Relaxed structures: FeB

Superlattices of FeB and NiB were built with (001) interfaces. Each has n planes of Fe and then n of Ni, and n was varied. Each stands free: its atoms and lattice relaxed, so the two kinds of layer share one in-plane lattice. The two pure crystals are given unstrained, in the same structure.

FeNiB2 (P21/m), 2 + 2 superlattice, relaxed in PBEsol:
{"group": "P2_1/m", "cell": {"a": 3.921, "b": 3.016, "c": 5.195, "beta": 91.66}, "sites": [["B", "2e", 0.1156, 0.75, 0.0363], ["B", "2e", 0.3757, 0.75, 0.5279], ["Fe", "2e", 0.1256, 0.25, 0.3235], ["Ni", "2e", 0.3788, 0.25, 0.8233]]}
